Relaxed structures: Pt3Cu4

Films of Pt3Cu4 with (100) faces were cut to different thicknesses. Each has the bulk's composition, and bare surfaces. Indices refer to the conventional cell of the ordered crystal (C2/m). On the cubic axes of the simpler crystal in which Cu and Pt aren't told apart, (100) is of the type {211}. The in-plane lattice was held at the bulk's, and all atoms relaxed.

The (100) surface of Pt3Cu4 (C2/m), 5.2 Å film, relaxed in r2SCAN:
7
Lattice="2.7313 0 0 0 6.483 0 0 0 17.5161" pbc="T T F"
Cu 0 4.15 6.63
Cu 0 0.045 7.65
Pt 1.366 2.2 7.577
Pt 1.366 4.634 8.758
Pt 1.366 0.584 9.939
Cu 0 2.739 9.866
Cu 0 5.117 10.886

The (100) surface of Pt3Cu4 (C2/m), 5.2 Å film, relaxed in PBEsol:
7
Lattice="2.7151 0 0 0 6.4563 0 0 0 17.5161" pbc="T T F"
Cu 0 4.114 6.639
Cu 0 0.029 7.618
Pt 1.358 2.185 7.615
Pt 1.358 4.614 8.758
Pt 1.358 0.587 9.901
Cu 0 2.743 9.898
Cu 0 5.115 10.877

The (100) surface of Pt3Cu4 (C2/m), 15.6 Å film, relaxed in r2SCAN:
21
Lattice="2.7313 0 0 0 6.483 0 0 0 27.929" pbc="T T F"
Cu 0 4.287 6.62
Pt 1.366 2.238 7.356
Cu 0 0.136 7.824
Pt 1.366 4.616 8.761
Cu 0 2.558 9.585
Pt 1.366 0.423 10.127
Cu 0 4.736 11.031
Cu 1.366 2.694 11.701
Pt 0 0.509 12.486
Cu 1.366 4.877 13.18
Pt 0 2.784 13.964
Cu 1.366 0.692 14.749
Pt 0 5.059 15.443
Cu 1.366 2.874 16.228
Cu 0 0.832 16.898
Pt 1.366 5.145 17.802
Cu 0 3.01 18.344
Pt 1.366 0.952 19.168
Cu 0 5.432 20.105
Pt 1.366 3.33 20.573
Cu 0 1.281 21.309

The (100) surface of Pt3Cu4 (C2/m), 15.6 Å film, relaxed in PBEsol:
21
Lattice="2.7151 0 0 0 6.4563 0 0 0 27.929" pbc="T T F"
Cu 0 4.262 6.656
Pt 1.358 2.224 7.408
Cu 0 0.126 7.845
Pt 1.358 4.594 8.792
Cu 0 2.551 9.619
Pt 1.358 0.424 10.142
Cu 0 4.724 11.049
Cu 1.358 2.687 11.717
Pt 0 0.513 12.484
Cu 1.358 4.863 13.19
Pt 0 2.773 13.964
Cu 1.358 0.682 14.738
Pt 0 5.032 15.445
Cu 1.358 2.858 16.212
Cu 0 0.821 16.88
Pt 1.358 5.122 17.787
Cu 0 2.994 18.309
Pt 1.358 0.951 19.137
Cu 0 5.42 20.083
Pt 1.358 3.321 20.521
Cu 0 1.283 21.273
